Computed properties of Ba2CdGa2O6 (C2/m)

This crystal was modelled from Ba2CdB2O6 (C2/m) by replacing B by Ga.

How was it computed?
The DFT code relaxed the cell in r2SCAN, with the DFT code's soft PAW datasets, plane waves to 500 eV, Gaussian smearing of 0.02 eV. A copy was also relaxed with the hybrid HSE06 and PBEsol.

Computing times, on virtual CPUs of a shared AMD EPYC server
Method | k-points | One run
r2SCAN | 5×5×4 | 79 s on 1 CPU
PBEsol | 5×5×4 | 46 s on 1 CPU
r2SCAN+D3(BJ)-ATM | 5×5×4 | 37 s on 1 CPU
HSE06 | 3×3×3 | 70 s on 1 CPU
HISS | 3×3×3 | 70 s on 1 CPU
One run is the wall time to compute the 11-atom cell from scratch, at fixed geometry with those k-points, plus any analysis of its bands, orbitals and charges, which differs between methods. Semilocal runs correct the energies, forces and stresses of HSE06 and HISS for a coarse k-mesh, and a single run's time leaves them out.

A machine-learned potential finds that this structure, once disturbed, distorts and gains at least 86 meV per atom. The HSE06 k-mesh is coarse, which can put its gap about 0.05 eV off.

What does the calculation predict?
Property | r2SCAN | HSE06 | PBEsol
Band gap (eV) | 2.29 | 3.26 | 1.68
Formation energy (eV/atom) | −2.133 | −1.962 | −1.966
Volume per atom (Å³) | 16.13 | 16.25 | 15.83
Harmonic-mean electron mass (m_e) | 0.363 | 0.361 | 0.341
Mean electronic permittivity | 3.93 | n/a | 4.44
Highest TO phonon at Γ (cm⁻¹) | 743 | 753 | 725

In r2SCAN the gap is direct; the valence edge is mainly O p. The hybrid HISS in a DFT program disagrees on the band gap, giving 4.15 eV.

What is known of its stability?
At 0 K, r2SCAN finds it unstable, with imaginary vibration at the zone centre (down to 47i cm⁻¹).

Where are the atoms?
The crystal is monoclinic, C2/m (No. 12), with a = 10.266 Å, b = 5.964 Å, c = 6.452 Å, β = 116.1°. Its sites are Ga 4i (0.4405, 0, 0.242); O 4i (0.2505, 0, 0.124), 8j (0.0480, 0.252, 0.296); Cd 2a (0, 0, 0); Ba 4i (0.2047, 0, 0.669). Ba has 5 O at 2.69 to 2.86 Å; Cd has 6 O at 2.31 to 2.33 Å; Ga has 3 O at 1.75 to 1.78 Å.